Relaxed structures: Mg2Sn

In Mg2Sn, every Sn atom was replaced by Zn, Cd or Sb. Each began in the structure of Mg2Sn, and the atoms and the lattice relaxed within its symmetry.

Mg2Sn (Fm-3m), relaxed in LDA (VASP):
{"group": "Fm-3m", "cell": {"a": 6.693}, "sites": [["Mg", "8c", 0.25, 0.25, 0.25], ["Sn", "4a", 0, 0, 0]]}

Mg2Zn (Fm-3m), relaxed in PBEsol (our DFT code):
{"group": "Fm-3m", "cell": {"a": 6.392}, "sites": [["Mg", "8c", 0.25, 0.25, 0.25], ["Zn", "4a", 0, 0, 0]]}

Mg2Zn (Fm-3m), relaxed in LDA (VASP):
{"group": "Fm-3m", "cell": {"a": 6.303}, "sites": [["Mg", "8c", 0.25, 0.25, 0.25], ["Zn", "4a", 0, 0, 0]]}

Mg2Zn (Fm-3m), relaxed in r2SCAN (our DFT code):
{"group": "Fm-3m", "cell": {"a": 6.414}, "sites": [["Mg", "8c", 0.25, 0.25, 0.25], ["Zn", "4a", 0, 0, 0]]}

Mg2Cd (Fm-3m), relaxed in LDA (VASP):
{"group": "Fm-3m", "cell": {"a": 6.571}, "sites": [["Cd", "4a", 0, 0, 0], ["Mg", "8c", 0.25, 0.25, 0.25]]}

Mg2Sb (Fm-3m), unstable to distortion according to a learned potential, relaxed in LDA (VASP):
{"group": "Fm-3m", "cell": {"a": 6.789}, "sites": [["Mg", "8c", 0.25, 0.25, 0.25], ["Sb", "4a", 0, 0, 0]]}

Mg2Cd (Fm-3m), held on the lattice of Mg2Sn, relaxed in LDA (VASP):
{"group": "Fm-3m", "cell": {"a": 6.693}, "sites": [["Cd", "4a", 0, 0, 0], ["Mg", "8c", 0.25, 0.25, 0.25]]}
